Co2NiRhAg4Cu8 (P4mm)

This crystal was derived from NiAgCu2 (I4/mmm; itself made from Cu by substitution) by making a 2 + 2 superlattice of Ni and Co (001) planes, then replacing 50% of the Ni by Rh in an ordered pattern.

Structure relaxed by PBEsol in a DFT program. Also run on that structure: r2SCAN. Relaxed separately: the machine-learned potential PET-OMat-S.

Computing times, on virtual CPUs of a shared Intel Xeon (Granite Rapids) server
Method | k-points | One run
PBEsol | 9×9×3 | 2 min on 12 CPUs
r2SCAN | 9×9×3 | 7.8 min on 6 CPUs
PET-OMat-S | n/a | under 1 s on 1 CPU
One run is the wall time to compute the 16-atom cell from scratch, at fixed geometry with those k-points, plus any analysis of its bands, orbitals and charges, which differs between methods.

The density of states is a broadened average over interpolated bands, and can be 20% or more from the value at the Fermi level itself. Bulk Co2NiRhAg4Cu8 was computed with parallel spins. At its relaxed geometry under PBEsol, one antiparallel start ends about 20 meV per magnetic atom higher, and no other order was tried.

Formation energy (eV/atom): PBEsol gives 0.225, PET-OMat-S gives 0.210
Spin moment per atom (μB): PBEsol gives 0.19, r2SCAN gives 0.23
Volume per atom (Å³): PBEsol gives 12.70, PET-OMat-S gives 13.33
Bulk modulus (GPa): PET-OMat-S gives 133
Density of states within 0.4 eV of E_F (states/eV per atom): PBEsol gives 0.83, r2SCAN gives 0.44

It has no band gap in PBEsol.

At 0 K, PET-OMat-S finds no imaginary vibration in a supercell of 64 atoms. In PBEsol it is unstable against its elements.

The crystal is tetragonal (P4mm). Its primitive cell in fractional coordinates:
a, b, c = 3.819, 3.819, 13.934 Å; α, β, γ = 90°, 90°, 90°
Co 0.5 0.5 0.9993
Co 0 0 0.2477
Rh 0.5 0.5 0.5004
Ni 0 0 0.7524
Cu 0 0.5 0.1237
Cu 0 0.5 0.629
Cu 0.5 0 0.3718
Cu 0.5 0 0.8756
Cu 0.5 0 0.1237
Cu 0.5 0 0.629
Cu 0 0.5 0.3718
Cu 0 0.5 0.8756
Ag 0 0 0.9995
Ag 0 0 0.5007
Ag 0.5 0.5 0.2479
Ag 0.5 0.5 0.752